Relaxed structures: CdHg4Zn3Te8

In CdHg4Zn3Te8, one Zn atom in 6 (site 2 of 2) was replaced by Ga or Bi. All runs used one cell of 32 atoms, in which the atoms and the lattice relaxed.

CdHg4Zn3Te8 (Cmm2), relaxed in r2SCAN:
{"group": "Cmm2", "cell": {"a": 9.07, "b": 9.07, "c": 12.742}, "sites": [["Cd", "2b", 0, 0.5, 0.5085], ["Hg", "2a", 0, 0, 0.5116], ["Hg", "2b", 0, 0.5, 0.9907], ["Hg", "4c", 0.25, 0.25, 0.2445], ["Te", "4d", 0.2378, 0, 0.1116], ["Te", "4d", 0.2473, 0.5, 0.6433], ["Te", "4e", 0, 0.2389, 0.8675], ["Te", "4e", 0, 0.2502, 0.3777], ["Zn", "2a", 0, 0, 0.9895], ["Zn", "4c", 0.25, 0.25, 0.7553]]}

CdHg4Zn3Te8 (Cmm2), relaxed in PBEsol:
{"group": "Cmm2", "cell": {"a": 9.003, "b": 9.01, "c": 12.587}, "sites": [["Cd", "2b", 0, 0.5, 0.4914], ["Hg", "2a", 0, 0, 0.4888], ["Hg", "2b", 0, 0.5, 0.0095], ["Hg", "4c", 0.25, 0.25, 0.7553], ["Te", "4d", 0.239, 0, 0.1325], ["Te", "4d", 0.2497, 0.5, 0.6223], ["Te", "4e", 0, 0.2383, 0.8882], ["Te", "4e", 0, 0.2525, 0.357], ["Zn", "2a", 0, 0, 0.01], ["Zn", "4c", 0.25, 0.25, 0.2449]]}

CdHg4Zn3Te8 (Cmm2), relaxed in r2SCAN+rVV10:
{"group": "Cmm2", "cell": {"a": 9.016, "b": 9.017, "c": 12.649}, "sites": [["Cd", "2a", 0, 0, 0.5082], ["Hg", "2a", 0, 0, 0.9908], ["Hg", "2b", 0, 0.5, 0.512], ["Hg", "4c", 0.25, 0.25, 0.2444], ["Te", "4d", 0.2377, 0.5, 0.1116], ["Te", "4d", 0.2471, 0, 0.6434], ["Te", "4e", 0, 0.2501, 0.3777], ["Te", "4e", 0, 0.2611, 0.8675], ["Zn", "2b", 0, 0.5, 0.9895], ["Zn", "4c", 0.25, 0.25, 0.7553]]}

CdHg4Zn3Te8 (Cmm2), relaxed in HSE06:
{"group": "Cmm2", "cell": {"a": 9.042, "b": 9.044, "c": 12.855}, "sites": [["Cd", "2b", 0, 0.5, 0.5076], ["Hg", "2a", 0, 0, 0.51], ["Hg", "2b", 0, 0.5, 0.9918], ["Hg", "4c", 0.25, 0.25, 0.2451], ["Te", "4d", 0.2392, 0, 0.1133], ["Te", "4d", 0.248, 0.5, 0.6413], ["Te", "4e", 0, 0.24, 0.8684], ["Te", "4e", 0, 0.2499, 0.377], ["Zn", "2a", 0, 0, 0.9909], ["Zn", "4c", 0.25, 0.25, 0.7547]]}

Ga substituting for Zn (site 2 of 2) in CdHg4Zn3Te8 (Cmm2), 1 in 6, relaxed in r2SCAN:
32
Lattice="9.0772 -0.004 0 0.004 -9.1706 0 4.5366 4.5833 -12.741" pbc="T T T"
Hg 4.548 -4.61 -12.644
Zn 9.081 -4.606 -12.619
Zn 4.536 0.015 -12.619
Hg 9.07 0.019 -12.644
Te 9.076 -2.397 -11.091
Te 4.541 -2.194 -11.091
Te 4.532 2.188 -11.071
Te 9.082 2.391 -11.071
Zn 6.807 2.29 -9.656
Zn 11.347 -2.298 -9.637
Zn 11.346 2.288 -9.63
Ga 6.809 -2.296 -9.473
Te 6.817 -4.704 -8.157
Te 11.382 -4.588 -8.223
Te 11.313 -0.008 -8.223
Te 6.801 0.112 -8.157
Cd 4.531 -4.598 -6.477
Hg 9.143 -4.6 -6.467
Hg 4.474 0.009 -6.467
Cd 9.087 0.007 -6.477
Te 4.52 -6.866 -4.8
Te 9.102 -6.896 -4.8
Te 4.552 -2.306 -4.831
Te 9.066 -2.285 -4.831
Hg 2.272 -6.879 -3.069
Hg 6.811 -6.881 -3.136
Hg 2.27 -2.294 -3.149
Hg 6.809 -2.296 -3.083
Te 2.154 -4.566 -1.434
Te 6.919 -4.603 -1.438
Te 2.387 -0.021 -1.434
Te 6.699 0.012 -1.438

Ga substituting for Zn (site 2 of 2) in CdHg4Zn3Te8 (Cmm2), 1 in 6, relaxed in PBEsol:
32
Lattice="9.0153 -0.004 0 0.004 -9.101 0 4.5056 4.5485 -12.5795" pbc="T T T"
Hg 4.52 -4.572 -12.479
Zn 9.02 -4.571 -12.465
Zn 4.505 0.015 -12.465
Hg 9.005 0.015 -12.479
Te 9.019 -2.378 -10.952
Te 4.506 -2.178 -10.952
Te 4.499 2.173 -10.931
Te 9.022 2.371 -10.931
Zn 11.27 -2.28 -9.51
Zn 6.76 2.272 -9.541
Zn 11.268 2.27 -9.502
Ga 6.762 -2.278 -9.352
Te 11.301 -4.552 -8.113
Te 11.239 -0.008 -8.113
Te 6.769 -4.67 -8.047
Te 6.756 0.113 -8.047
Cd 4.497 -4.561 -6.392
Hg 9.074 -4.559 -6.386
Hg 4.451 0.002 -6.386
Cd 9.028 0.004 -6.392
Te 4.519 -2.289 -4.765
Te 9.006 -2.267 -4.765
Te 4.493 -6.817 -4.744
Te 9.035 -6.841 -4.744
Hg 6.764 -6.829 -3.096
Hg 2.255 -2.276 -3.103
Hg 2.257 -6.827 -3.045
Hg 6.762 -2.278 -3.049
Te 6.865 -4.568 -1.422
Te 2.143 -4.536 -1.421
Te 2.367 -0.017 -1.421
Te 6.66 0.012 -1.422

Ga substituting for Zn (site 2 of 2) in CdHg4Zn3Te8 (Cmm2), 1 in 6, relaxed in r2SCAN+rVV10:
32
Lattice="9.0225 -0.004 0 0.004 -9.1238 0 4.5093 4.5599 -12.6303" pbc="T T T"
Hg 4.525 -4.582 -12.53
Zn 9.026 -4.579 -12.507
Zn 4.51 0.011 -12.507
Hg 9.01 0.014 -12.53
Te 9.02 -2.384 -10.989
Te 4.516 -2.183 -10.989
Te 4.501 2.177 -10.979
Te 9.031 2.379 -10.979
Zn 11.279 -2.286 -9.553
Zn 6.766 2.278 -9.586
Zn 11.277 2.276 -9.543
Ga 6.768 -2.284 -9.381
Te 11.316 -4.563 -8.154
Te 11.242 -0.009 -8.154
Te 6.775 -4.685 -8.089
Te 6.76 0.117 -8.089
Cd 4.505 -4.574 -6.418
Hg 9.088 -4.574 -6.416
Hg 4.448 0.006 -6.416
Cd 9.03 0.006 -6.418
Te 9.051 -6.858 -4.762
Te 4.489 -6.834 -4.762
Te 4.533 -2.293 -4.789
Te 9.003 -2.275 -4.789
Hg 6.77 -6.846 -3.118
Hg 2.257 -2.282 -3.133
Hg 2.259 -6.844 -3.034
Hg 6.768 -2.284 -3.038
Te 6.875 -4.587 -1.422
Te 2.139 -4.539 -1.425
Te 2.374 -0.025 -1.425
Te 6.66 0.019 -1.422

Ga substituting for Zn (site 2 of 2) in CdHg4Zn3Te8 (Cmm2), 1 in 6, relaxed in HSE06:
32
Lattice="9.0725 -0.0048 0 0.0048 -9.097 0 4.5338 4.5461 -12.8911" pbc="T T T"
Zn 9.082 -4.575 -12.783
Zn 4.529 0.02 -12.783
Hg 9.068 0.033 -12.818
Hg 4.538 4.509 -12.818
Te 9.11 -2.362 -11.235
Te 4.502 -2.194 -11.235
Te 4.531 2.18 -11.192
Te 9.075 2.361 -11.192
Ga 6.806 -2.278 -9.704
Zn 11.342 -2.28 -9.725
Zn 6.803 2.271 -9.746
Zn 11.339 2.268 -9.727
Te 11.363 -4.554 -8.278
Te 11.32 -0.006 -8.278
Te 6.809 -4.607 -8.232
Te 6.802 0.052 -8.232
Cd 4.523 -4.557 -6.54
Hg 9.123 -4.562 -6.528
Hg 4.488 0.006 -6.528
Cd 9.088 0.001 -6.54
Te 4.536 -2.285 -4.868
Te 9.075 -2.27 -4.868
Te 4.533 -6.813 -4.845
Te 9.083 -6.84 -4.845
Hg 6.808 -6.826 -3.16
Hg 2.269 -2.275 -3.167
Hg 6.806 -2.278 -3.163
Hg 2.272 -6.824 -3.143
Te 2.163 -4.542 -1.461
Te 6.905 -4.55 -1.473
Te 2.375 -0.009 -1.461
Te 6.707 -0.006 -1.473

Bi substituting for Zn (site 2 of 2) in CdHg4Zn3Te8 (Cmm2), 1 in 6, relaxed in r2SCAN:
32
Lattice="9.2497 -0.023 0 0.023 -9.2728 0 4.6133 4.6249 -12.66" pbc="T T T"
Zn 13.821 0.035 -12.577
Hg 9.276 0.072 -12.629
Zn 9.292 4.544 -12.577
Hg 13.836 4.507 -12.629
Te 9.512 -2.447 -11.164
Te 4.374 -2.224 -11.164
Te 4.608 2.197 -10.983
Te 9.255 2.405 -10.983
Zn 6.932 2.301 -9.613
Zn 11.556 2.289 -9.567
Bi 6.943 -2.335 -9.545
Zn 11.568 -2.347 -9.526
Te 11.618 -4.672 -8.159
Te 11.518 -0.021 -8.159
Te 6.971 -4.925 -7.962
Te 6.915 0.255 -7.962
Cd 4.592 -4.678 -6.407
Hg 9.408 -4.709 -6.359
Hg 4.478 0.038 -6.359
Cd 9.294 0.007 -6.407
Te 4.603 -2.342 -4.81
Te 9.283 -2.329 -4.81
Te 9.305 -7.011 -4.7
Te 4.604 -6.933 -4.7
Hg 6.943 -2.335 -3.204
Hg 6.954 -6.972 -3.088
Hg 2.318 -2.324 -3.079
Hg 2.33 -6.96 -2.993
Te 7.064 -4.612 -1.498
Te 6.822 -0.058 -1.498
Te 2.19 -4.626 -1.383
Te 2.447 -0.022 -1.383

Bi substituting for Zn (site 2 of 2) in CdHg4Zn3Te8 (Cmm2), 1 in 6, relaxed in PBEsol:
32
Lattice="9.175 -0.0221 0 0.0221 -9.1888 0 4.5765 4.5834 -12.5169" pbc="T T T"
Hg 9.192 0.059 -12.476
Hg 13.734 4.48 -12.476
Zn 13.713 0.039 -12.446
Zn 9.213 4.5 -12.446
Te 9.44 -2.424 -11.044
Te 4.334 -2.203 -11.044
Te 4.57 2.184 -10.86
Te 9.182 2.378 -10.86
Zn 6.876 2.281 -9.516
Zn 11.463 2.27 -9.454
Bi 6.887 -2.314 -9.439
Zn 11.474 -2.325 -9.401
Te 11.52 -4.631 -8.059
Te 11.429 -0.019 -8.059
Te 6.912 -4.882 -7.862
Te 6.861 0.254 -7.862
Hg 9.315 -4.66 -6.293
Cd 4.552 -4.627 -6.33
Hg 4.458 0.032 -6.293
Cd 9.221 -0.001 -6.33
Te 4.569 -6.87 -4.653
Te 9.226 -6.947 -4.653
Te 4.568 -2.317 -4.748
Te 9.205 -2.31 -4.748
Hg 6.887 -2.314 -3.155
Hg 6.898 -6.908 -3.062
Hg 2.31 -6.897 -2.976
Hg 2.299 -2.303 -3.05
Te 6.995 -4.576 -1.479
Te 6.779 -0.052 -1.479
Te 2.179 -4.585 -1.376
Te 2.419 -0.02 -1.376

Bi substituting for Zn (site 2 of 2) in CdHg4Zn3Te8 (Cmm2), 1 in 6, relaxed in r2SCAN+rVV10:
32
Lattice="9.2064 -0.0269 0 0.027 -9.2175 0 4.5897 4.5953 -12.5361" pbc="T T T"
Zn 13.753 0.031 -12.453
Hg 9.236 0.062 -12.511
Zn 9.249 4.51 -12.453
Hg 13.767 4.48 -12.511
Te 9.475 -2.436 -11.059
Te 4.348 -2.213 -11.059
Te 4.585 2.188 -10.875
Te 9.211 2.381 -10.875
Bi 6.912 -2.325 -9.455
Zn 6.898 2.284 -9.531
Zn 11.501 2.271 -9.475
Zn 11.515 -2.338 -9.421
Te 11.568 -4.652 -8.081
Te 11.462 -0.024 -8.081
Te 6.951 -4.904 -7.878
Te 6.872 0.255 -7.878
Cd 4.579 -4.649 -6.35
Cd 9.244 0 -6.35
Hg 9.371 -4.695 -6.293
Hg 4.452 0.046 -6.293
Te 4.577 -2.328 -4.766
Te 9.246 -2.322 -4.766
Te 9.267 -6.982 -4.646
Te 4.583 -6.884 -4.646
Hg 6.912 -2.325 -3.188
Hg 6.925 -6.933 -3.058
Hg 2.322 -6.92 -2.953
Hg 2.308 -2.311 -3.047
Te 7.034 -4.584 -1.489
Te 6.789 -0.065 -1.489
Te 2.181 -4.597 -1.362
Te 2.436 -0.025 -1.362

Bi substituting for Zn (site 2 of 2) in CdHg4Zn3Te8 (Cmm2), 1 in 6, relaxed in HSE06:
32
Lattice="9.1705 -0.0233 0 0.0233 -9.1927 0 4.5736 4.5847 -12.9402" pbc="T T T"
Zn 13.708 0.043 -12.879
Hg 9.191 0.075 -12.931
Zn 9.207 4.495 -12.879
Hg 13.724 4.463 -12.931
Te 9.414 -2.414 -11.426
Te 4.353 -2.217 -11.426
Te 4.566 2.195 -11.237
Te 9.178 2.366 -11.237
Bi 6.884 -2.316 -9.753
Zn 6.872 2.281 -9.825
Zn 11.457 2.269 -9.765
Zn 11.469 -2.327 -9.719
Te 11.51 -4.634 -8.309
Te 11.428 -0.02 -8.309
Te 6.91 -4.866 -8.11
Te 6.858 0.234 -8.11
Hg 9.317 -4.659 -6.487
Cd 4.542 -4.639 -6.52
Hg 4.451 0.028 -6.487
Cd 9.226 0.008 -6.52
Te 4.566 -2.318 -4.902
Te 9.201 -2.313 -4.902
Te 4.566 -6.887 -4.805
Te 9.224 -6.937 -4.805
Hg 6.884 -2.316 -3.261
Hg 6.895 -6.912 -3.173
Hg 2.298 -2.304 -3.17
Hg 2.31 -6.9 -3.081
Te 6.985 -4.579 -1.539
Te 6.782 -0.053 -1.539
Te 2.188 -4.58 -1.443
Te 2.408 -0.028 -1.443
